Relaxed structures: Nb2Mo2CN3

A uniaxial stress strained Nb2Mo2CN3 along [0001]. Positive strain is tensile. Indices refer to the conventional cell of the ordered crystal (P3m1). The atoms and the rest of the lattice relaxed, so that the only stress is the imposed one.

Nb2Mo2CN3 (P3m1), relaxed in r2SCAN (VASP):
{"group": "P3m1", "cell": {"a": 2.922, "c": 11.499}, "sites": [["C", "1a", 0, 0, 0.874], ["Mo", "1b", "1/3", "2/3", 0.2537], ["Mo", "1b", "1/3", "2/3", 0.4989], ["N", "1a", 0, 0, 0.6172], ["N", "1c", "2/3", "1/3", 0.1381], ["N", "1c", "2/3", "1/3", 0.3694], ["Nb", "1b", "1/3", "2/3", 0.0002], ["Nb", "1b", "1/3", "2/3", 0.7484]]}

Nb2Mo2CN3 (P3m1), relaxed in PBEsol (VASP):
{"group": "P3m1", "cell": {"a": 2.9, "c": 11.427}, "sites": [["C", "1a", 0, 0, 0.8738], ["Mo", "1b", "1/3", "2/3", 0.2536], ["Mo", "1b", "1/3", "2/3", 0.4985], ["N", "1a", 0, 0, 0.6177], ["N", "1c", "2/3", "1/3", 0.1376], ["N", "1c", "2/3", "1/3", 0.3703], ["Nb", "1b", "1/3", "2/3", 0.0007], ["Nb", "1b", "1/3", "2/3", 0.7477]]}

Nb2Mo2CN3 (P3m1), -2.4% uniaxial strain along [0001], relaxed in r2SCAN (VASP):
{"group": "P3m1", "cell": {"a": 2.943, "c": 11.224}, "sites": [["C", "1a", 0, 0, 0.8743], ["Mo", "1b", "1/3", "2/3", 0.2539], ["Mo", "1b", "1/3", "2/3", 0.4984], ["N", "1a", 0, 0, 0.6177], ["N", "1c", "2/3", "1/3", 0.1362], ["N", "1c", "2/3", "1/3", 0.3706], ["Nb", "1b", "1/3", "2/3", 0.0009], ["Nb", "1b", "1/3", "2/3", 0.748]]}

Nb2Mo2CN3 (P3m1), -2.4% uniaxial strain along [0001], relaxed in PBEsol (VASP):
{"group": "P3m1", "cell": {"a": 2.92, "c": 11.153}, "sites": [["C", "1a", 0, 0, 0.8738], ["Mo", "1b", "1/3", "2/3", 0.2538], ["Mo", "1b", "1/3", "2/3", 0.4982], ["N", "1a", 0, 0, 0.6182], ["N", "1c", "2/3", "1/3", 0.1362], ["N", "1c", "2/3", "1/3", 0.3712], ["Nb", "1b", "1/3", "2/3", 0.0012], ["Nb", "1b", "1/3", "2/3", 0.7474]]}

Nb2Mo2CN3 (P3m1), -1.2% uniaxial strain along [0001], relaxed in r2SCAN (VASP):
{"group": "P3m1", "cell": {"a": 2.932, "c": 11.362}, "sites": [["C", "1a", 0, 0, 0.8741], ["Mo", "1b", "1/3", "2/3", 0.2538], ["Mo", "1b", "1/3", "2/3", 0.4986], ["N", "1a", 0, 0, 0.6175], ["N", "1c", "2/3", "1/3", 0.1372], ["N", "1c", "2/3", "1/3", 0.37], ["Nb", "1b", "1/3", "2/3", 0.0006], ["Nb", "1b", "1/3", "2/3", 0.7481]]}

Nb2Mo2CN3 (P3m1), -1.2% uniaxial strain along [0001], relaxed in PBEsol (VASP):
{"group": "P3m1", "cell": {"a": 2.91, "c": 11.29}, "sites": [["C", "1a", 0, 0, 0.8738], ["Mo", "1b", "1/3", "2/3", 0.2537], ["Mo", "1b", "1/3", "2/3", 0.4983], ["N", "1a", 0, 0, 0.618], ["N", "1c", "2/3", "1/3", 0.1369], ["N", "1c", "2/3", "1/3", 0.3707], ["Nb", "1b", "1/3", "2/3", 0.001], ["Nb", "1b", "1/3", "2/3", 0.7475]]}

Nb2Mo2CN3 (P3m1), +1.2% uniaxial strain along [0001], relaxed in r2SCAN (VASP):
{"group": "P3m1", "cell": {"a": 2.913, "c": 11.638}, "sites": [["C", "1a", 0, 0, 0.8739], ["Mo", "1b", "1/3", "2/3", 0.2536], ["Mo", "1b", "1/3", "2/3", 0.4993], ["N", "1a", 0, 0, 0.6169], ["N", "1c", "2/3", "1/3", 0.1391], ["N", "1c", "2/3", "1/3", 0.3687], ["Nb", "1b", "1/3", "2/3", 0.7486], ["Nb", "1b", "1/3", "2/3", 0.9998]]}

Nb2Mo2CN3 (P3m1), +1.2% uniaxial strain along [0001], relaxed in PBEsol (VASP):
{"group": "P3m1", "cell": {"a": 2.891, "c": 11.564}, "sites": [["C", "1a", 0, 0, 0.8738], ["Mo", "1b", "1/3", "2/3", 0.2536], ["Mo", "1b", "1/3", "2/3", 0.4988], ["N", "1a", 0, 0, 0.6173], ["N", "1c", "2/3", "1/3", 0.1385], ["N", "1c", "2/3", "1/3", 0.3697], ["Nb", "1b", "1/3", "2/3", 0.0004], ["Nb", "1b", "1/3", "2/3", 0.7479]]}

Nb2Mo2CN3 (P3m1), +2.4% uniaxial strain along [0001], relaxed in r2SCAN (VASP):
{"group": "P3m1", "cell": {"a": 2.905, "c": 11.776}, "sites": [["C", "1a", 0, 0, 0.8738], ["Mo", "1b", "1/3", "2/3", 0.2537], ["Mo", "1b", "1/3", "2/3", 0.4996], ["N", "1a", 0, 0, 0.6166], ["N", "1c", "2/3", "1/3", 0.1401], ["N", "1c", "2/3", "1/3", 0.3679], ["Nb", "1b", "1/3", "2/3", 0.7489], ["Nb", "1b", "1/3", "2/3", 0.9994]]}

Nb2Mo2CN3 (P3m1), +2.4% uniaxial strain along [0001], relaxed in PBEsol (VASP):
{"group": "P3m1", "cell": {"a": 2.883, "c": 11.701}, "sites": [["C", "1a", 0, 0, 0.8738], ["Mo", "1b", "1/3", "2/3", 0.2536], ["Mo", "1b", "1/3", "2/3", 0.499], ["N", "1a", 0, 0, 0.6168], ["N", "1c", "2/3", "1/3", 0.1393], ["N", "1c", "2/3", "1/3", 0.369], ["Nb", "1b", "1/3", "2/3", 0.0001], ["Nb", "1b", "1/3", "2/3", 0.7482]]}

Nb2Mo2CN3 (P3m1), +2.4% uniaxial strain along [0001], other dimensions held, relaxed in r2SCAN (VASP):
{"group": "P3m1", "cell": {"a": 2.922, "c": 11.776}, "sites": [["C", "1a", 0, 0, 0.8738], ["Mo", "1b", "1/3", "2/3", 0.2538], ["Mo", "1b", "1/3", "2/3", 0.4997], ["N", "1a", 0, 0, 0.6165], ["N", "1c", "2/3", "1/3", 0.1402], ["N", "1c", "2/3", "1/3", 0.3679], ["Nb", "1b", "1/3", "2/3", 0.7489], ["Nb", "1b", "1/3", "2/3", 0.9993]]}

Nb2Mo2CN3 (P3m1), +2.4% uniaxial strain along [0001], other dimensions held, relaxed in PBEsol (VASP):
{"group": "P3m1", "cell": {"a": 2.9, "c": 11.701}, "sites": [["C", "1a", 0, 0, 0.8737], ["Mo", "1b", "1/3", "2/3", 0.2537], ["Mo", "1b", "1/3", "2/3", 0.4991], ["N", "1a", 0, 0, 0.6168], ["N", "1c", "2/3", "1/3", 0.1394], ["N", "1c", "2/3", "1/3", 0.369], ["Nb", "1b", "1/3", "2/3", 0.0001], ["Nb", "1b", "1/3", "2/3", 0.7482]]}
